Relaxed structures: C

In a sheet of pure C, every C atom was replaced by Si or Ge. Each began in the structure of C, and the atoms and the in-plane lattice relaxed within its symmetry.

A sheet of Si, unstable to distortion according to a learned potential, relaxed in PBEsol (VASP):
2
Lattice="3.8855 0 0 -1.9427 3.3649 0 0 0 13" pbc="T T F"
Si 0 0 6.5
Si 0 2.243 6.5

A sheet of Ge, unstable to distortion according to a learned potential, relaxed in PBEsol (VASP):
2
Lattice="4.0425 0 0 -2.0213 3.5009 0 0 0 13" pbc="T T F"
Ge 0 0 6.5
Ge 0 2.334 6.5
